Relaxed structures: RbCuTe

Biaxial strain was applied to RbCuTe in the (001) plane. Positive strain is tensile. The atoms and the rest of the lattice relaxed, so that the only stress is the imposed one.

RbCuTe (P4/nmm), relaxed in PBEsol (GPAW):
{"group": "P4/nmm", "origin": 2, "cell": {"a": 4.598, "c": 8.01}, "sites": [["Cu", "2b", 0.25, 0.75, 0.5], ["Rb", "2c", 0.25, 0.25, 0.8333], ["Te", "2c", 0.25, 0.25, 0.3253]]}

RbCuTe (P4/nmm), relaxed in r2SCAN+D3(BJ) (VASP):
{"group": "P4/nmm", "origin": 2, "cell": {"a": 4.637, "c": 7.938}, "sites": [["Cu", "2b", 0.25, 0.75, 0.5], ["Rb", "2c", 0.25, 0.25, 0.8383], ["Te", "2c", 0.25, 0.25, 0.3222]]}

RbCuTe (P4/nmm), relaxed in PBE+D3 (CP2K):
{"group": "P4/nmm", "origin": 2, "cell": {"a": 4.653, "c": 8.133}, "sites": [["Cu", "2b", 0.25, 0.75, 0.5], ["Rb", "2c", 0.25, 0.25, 0.8414], ["Te", "2c", 0.25, 0.25, 0.322]]}

RbCuTe (P4/nmm), -0.5% biaxial strain in the (001) plane, relaxed in PBE (VASP):
{"group": "P4/nmm", "origin": 2, "cell": {"a": 4.698, "c": 8.194}, "sites": [["Cu", "2b", 0.25, 0.75, 0.5], ["Rb", "2c", 0.25, 0.25, 0.8309], ["Te", "2c", 0.25, 0.25, 0.3259]]}

RbCuTe (P4/nmm), +0.5% biaxial strain in the (001) plane, relaxed in PBE (VASP):
{"group": "P4/nmm", "origin": 2, "cell": {"a": 4.746, "c": 8.107}, "sites": [["Cu", "2b", 0.25, 0.75, 0.5], ["Rb", "2c", 0.25, 0.25, 0.8295], ["Te", "2c", 0.25, 0.25, 0.3264]]}

RbCuTe (P4/nmm), +1% biaxial strain in the (001) plane, relaxed in PBE (VASP):
{"group": "P4/nmm", "origin": 2, "cell": {"a": 4.769, "c": 8.066}, "sites": [["Cu", "2b", 0.25, 0.75, 0.5], ["Rb", "2c", 0.25, 0.25, 0.8287], ["Te", "2c", 0.25, 0.25, 0.3267]]}

RbCuTe (P4/nmm), +1% biaxial strain in the (001) plane, relaxed in PBEsol (GPAW):
{"group": "P4/nmm", "origin": 2, "cell": {"a": 4.644, "c": 7.928}, "sites": [["Cu", "2b", 0.25, 0.75, 0.5], ["Rb", "2c", 0.25, 0.25, 0.8315], ["Te", "2c", 0.25, 0.25, 0.326]]}

RbCuTe (P4/nmm), +1% biaxial strain in the (001) plane, relaxed in r2SCAN+D3(BJ) (VASP):
{"group": "P4/nmm", "origin": 2, "cell": {"a": 4.684, "c": 7.862}, "sites": [["Cu", "2b", 0.25, 0.75, 0.5], ["Rb", "2c", 0.25, 0.25, 0.8361], ["Te", "2c", 0.25, 0.25, 0.3229]]}

RbCuTe (P4/nmm), +1% biaxial strain in the (001) plane, relaxed in PBE+D3 (CP2K):
{"group": "P4/nmm", "origin": 2, "cell": {"a": 4.699, "c": 8.059}, "sites": [["Cu", "2b", 0.25, 0.75, 0.5], ["Rb", "2c", 0.25, 0.25, 0.8399], ["Te", "2c", 0.25, 0.25, 0.3226]]}

RbCuTe (P4/nmm), +1% biaxial strain in the (001) plane, other dimensions held, relaxed in PBE (VASP):
{"group": "P4/nmm", "origin": 2, "cell": {"a": 4.769, "c": 8.151}, "sites": [["Cu", "2b", 0.25, 0.75, 0.5], ["Rb", "2c", 0.25, 0.25, 0.8269], ["Te", "2c", 0.25, 0.25, 0.328]]}
